Relaxed structures: MgAgInGa

In MgAgInGa, every Ga atom was replaced by Al, Si or Sn. Each began in the structure of MgAgInGa, and the atoms and the lattice relaxed within its symmetry.

MgAgInGa (Cm), relaxed in r2SCAN (our DFT code):
{"group": "Cm", "cell": {"a": 7.776, "b": 4.522, "c": 5.402, "beta": 118.28}, "sites": [["Ag", "2a", 0.4099, 0, 0.2417], ["Ga", "2a", 0.2919, 0.5, 0.3858], ["In", "2a", 0.2113, 0, 0.6428], ["Mg", "2a", 0.4953, 0.5, 0.0003]]}

MgAgInGa (Cm), relaxed in OFR2 (VASP):
{"group": "Cm", "cell": {"a": 7.708, "b": 4.492, "c": 5.351, "beta": 118.19}, "sites": [["Ag", "2a", 0.4103, 0, 0.243], ["Ga", "2a", 0.2912, 0.5, 0.3834], ["In", "2a", 0.212, 0, 0.6443], ["Mg", "2a", 0.4949, 0.5, 0.9998]]}

MgAgInGa (Cm), relaxed in LDA (CP2K):
{"group": "Cm", "cell": {"a": 7.652, "b": 4.477, "c": 5.328, "beta": 117.82}, "sites": [["Ag", "2a", 0.4116, 0, 0.2468], ["Ga", "2a", 0.2906, 0.5, 0.3809], ["In", "2a", 0.2125, 0, 0.6453], ["Mg", "2a", 0.4936, 0.5, 0.9975]]}

MgAgInAl (Cm), relaxed in r2SCAN (our DFT code):
{"group": "Cm", "cell": {"a": 7.779, "b": 4.511, "c": 5.437, "beta": 118.31}, "sites": [["Ag", "2a", 0.4125, 0, 0.2492], ["Al", "2a", 0.2885, 0.5, 0.3764], ["In", "2a", 0.2114, 0, 0.6441], ["Mg", "2a", 0.496, 0.5, 0.0008]]}

MgAgInAl (Cm), relaxed in OFR2 (VASP):
{"group": "Cm", "cell": {"a": 7.725, "b": 4.482, "c": 5.393, "beta": 118.34}, "sites": [["Ag", "2a", 0.4124, 0, 0.2493], ["Al", "2a", 0.2881, 0.5, 0.3749], ["In", "2a", 0.212, 0, 0.6458], ["Mg", "2a", 0.4959, 0.5, 0.0006]]}

MgAgInAl (Cm), relaxed in LDA (CP2K):
{"group": "Cm", "cell": {"a": 7.672, "b": 4.446, "c": 5.391, "beta": 118.16}, "sites": [["Ag", "2a", 0.4135, 0, 0.2523], ["Al", "2a", 0.2878, 0.5, 0.3741], ["In", "2a", 0.2121, 0, 0.6464], ["Mg", "2a", 0.495, 0.5, 0.9978]]}

MgAgInSi (Cm), unstable to distortion according to a learned potential, relaxed in r2SCAN (our DFT code):
{"group": "Cm", "cell": {"a": 7.247, "b": 4.818, "c": 5.204, "beta": 114.24}, "sites": [["Ag", "2a", 0.4043, 0, 0.2324], ["In", "2a", 0.2274, 0, 0.6431], ["Mg", "2a", 0.4721, 0.5, 0.994], ["Si", "2a", 0.3046, 0.5, 0.4011]]}

MgAgInSi (Cm), unstable to distortion according to a learned potential, relaxed in OFR2 (VASP):
{"group": "Cm", "cell": {"a": 7.186, "b": 4.808, "c": 5.164, "beta": 114.31}, "sites": [["Ag", "2a", 0.404, 0, 0.2339], ["In", "2a", 0.2293, 0, 0.6449], ["Mg", "2a", 0.4716, 0.5, 0.9934], ["Si", "2a", 0.3035, 0.5, 0.3984]]}

MgAgInSi (Cm), unstable to distortion according to a learned potential, relaxed in LDA (CP2K):
{"group": "Cm", "cell": {"a": 7.169, "b": 4.698, "c": 5.238, "beta": 114.9}, "sites": [["Ag", "2a", 0.4043, 0, 0.2375], ["In", "2a", 0.2286, 0, 0.6474], ["Mg", "2a", 0.4745, 0.5, 0.9924], ["Si", "2a", 0.301, 0.5, 0.3933]]}

MgAgInSn (Cm), unstable to distortion according to a learned potential, relaxed in r2SCAN (our DFT code):
{"group": "Cm", "cell": {"a": 7.706, "b": 5.172, "c": 5.345, "beta": 115.27}, "sites": [["Ag", "2a", 0.3916, 0, 0.2225], ["In", "2a", 0.2383, 0, 0.6544], ["Mg", "2a", 0.4849, 0.5, 0.0071], ["Sn", "2a", 0.2937, 0.5, 0.3865]]}

MgAgInSn (Cm), unstable to distortion according to a learned potential, relaxed in OFR2 (VASP):
{"group": "Cm", "cell": {"a": 7.619, "b": 5.133, "c": 5.307, "beta": 115.32}, "sites": [["Ag", "2a", 0.3912, 0, 0.2245], ["In", "2a", 0.24, 0, 0.656], ["Mg", "2a", 0.4843, 0.5, 0.0057], ["Sn", "2a", 0.2929, 0.5, 0.3844]]}

MgAgInSn (Cm), unstable to distortion according to a learned potential, relaxed in LDA (CP2K):
{"group": "Cm", "cell": {"a": 7.548, "b": 5.094, "c": 5.332, "beta": 115.64}, "sites": [["Ag", "2a", 0.3905, 0, 0.2255], ["In", "2a", 0.243, 0, 0.6577], ["Mg", "2a", 0.4819, 0.5, 0.0039], ["Sn", "2a", 0.2929, 0.5, 0.3836]]}

MgAgInAl (Cm), held on the lattice of MgAgInGa, relaxed in PBEsol (our DFT code):
{"group": "Cm", "cell": {"a": 7.732, "b": 4.512, "c": 5.347, "beta": 118.16}, "sites": [["Ag", "2a", 0.4149, 0, 0.257], ["Al", "2a", 0.2856, 0.5, 0.3673], ["In", "2a", 0.2129, 0, 0.6477], ["Mg", "2a", 0.495, 0.5, 0.9986]]}

MgAgInAl (Cm), held on the lattice of MgAgInGa, relaxed in r2SCAN (our DFT code):
{"group": "Cm", "cell": {"a": 7.777, "b": 4.522, "c": 5.402, "beta": 118.31}, "sites": [["Ag", "2a", 0.4128, 0, 0.2503], ["Al", "2a", 0.2882, 0.5, 0.3754], ["In", "2a", 0.2116, 0, 0.6443], ["Mg", "2a", 0.4958, 0.5, 0.0006]]}

MgAgInAl (Cm), held on the lattice of MgAgInGa, relaxed in OFR2 (VASP):
{"group": "Cm", "cell": {"a": 7.711, "b": 4.49, "c": 5.353, "beta": 118.23}, "sites": [["Ag", "2a", 0.4127, 0, 0.2504], ["Al", "2a", 0.2878, 0.5, 0.3739], ["In", "2a", 0.2123, 0, 0.6459], ["Mg", "2a", 0.4956, 0.5, 0.0003]]}

MgAgInAl (Cm), held on the lattice of MgAgInGa, relaxed in LDA (CP2K):
{"group": "Cm", "cell": {"a": 7.652, "b": 4.477, "c": 5.329, "beta": 117.83}, "sites": [["Ag", "2a", 0.4138, 0, 0.2538], ["Al", "2a", 0.2876, 0.5, 0.3729], ["In", "2a", 0.2129, 0, 0.6465], ["Mg", "2a", 0.4942, 0.5, 0.9974]]}
